Relaxed structures: GaTe

One point defect at a time was put into a sheet of GaTe: Ga vacancy (site 3 of 3); Te-on-Ga antisite (site 3 of 3). The perfect cell has 36 atoms. Its lattice was held, and the atoms relaxed.

A neutral Ga vacancy (site 3 of 3) in a sheet of GaTe, 36-atom cell, spin-polarized, relaxed in PBE (GPAW):
35
Lattice="2.1159 -12.2306 0 10.7235 8.1535 0 0 0 18.4458" pbc="T T F"
Te 6.426 -5.187 6.537
Te 5.735 -1.098 6.498
Te 5.033 2.961 6.498
Te 9.007 1.558 7.008
Te 3.117 -7.941 7.232
Te 2.384 -3.704 7.232
Te 1.726 0.299 7.289
Te 9.747 -2.506 7.368
Te 8.339 5.635 7.368
Ga 5.759 -7.45 7.859
Ga 5.037 -3.278 7.859
Ga 4.322 0.748 7.871
Ga 7.93 -0.595 8.049
Ga 7.269 3.225 8.049
Ga 8.577 -4.815 8.14
Ga 2.747 -5.823 8.685
Ga 2.865 -10.059 9
Ga 1.435 -1.794 9
Ga 11.209 -2.177 9.627
Ga 9.826 5.816 9.627
Ga 5.681 -7.482 10.323
Ga 4.953 -3.274 10.323
Ga 4.29 0.742 10.338
Ga 7.848 -0.681 10.529
Ga 7.163 3.279 10.529
Ga 8.483 -4.831 10.594
Te 3.752 -5.649 11.079
Te 4.492 -9.744 11.155
Te 3.073 -1.544 11.155
Te 11.05 -4.387 11.261
Te 10.354 -0.315 11.31
Te 9.647 3.775 11.31
Te 7.782 -7.083 11.903
Te 7.066 -2.945 11.903
Te 6.379 1.104 11.953

A neutral Te-on-Ga antisite (site 3 of 3) in a sheet of GaTe, 36-atom cell, spin-polarized, relaxed in PBE (GPAW):
36
Lattice="2.1159 -12.2306 0 10.7235 8.1535 0 0 0 18.4458" pbc="T T F"
Te 6.491 -5.175 6.495
Te 5.757 -1.114 6.527
Te 5.048 2.983 6.527
Te 8.885 1.537 6.76
Te 3.159 -7.9 7.2
Te 2.437 -3.729 7.2
Te 1.748 0.302 7.287
Te 9.81 -2.491 7.403
Te 8.403 5.642 7.403
Ga 5.732 -7.393 7.843
Ga 5.031 -3.342 7.843
Ga 4.336 0.75 7.882
Ga 8.605 -4.81 8.138
Ga 7.93 -0.671 8.076
Ga 7.244 3.296 8.076
Ga 2.294 -5.901 8.751
Ga 2.914 -9.998 8.948
Ga 1.502 -1.835 8.948
Te 10.391 1.798 9.275
Ga 11.299 -2.22 9.682
Ga 9.897 5.887 9.682
Ga 5.64 -7.417 10.298
Ga 4.936 -3.349 10.298
Ga 4.31 0.746 10.343
Ga 8.512 -4.826 10.592
Ga 7.912 -0.69 10.585
Ga 7.22 3.308 10.585
Te 3.691 -5.66 11.044
Te 4.523 -9.723 11.127
Te 3.109 -1.554 11.127
Te 11.074 -4.383 11.275
Te 10.399 -0.525 11.555
Te 9.619 3.988 11.555
Te 7.771 -7.08 11.87
Te 7.057 -2.951 11.87
Te 6.424 1.111 11.954
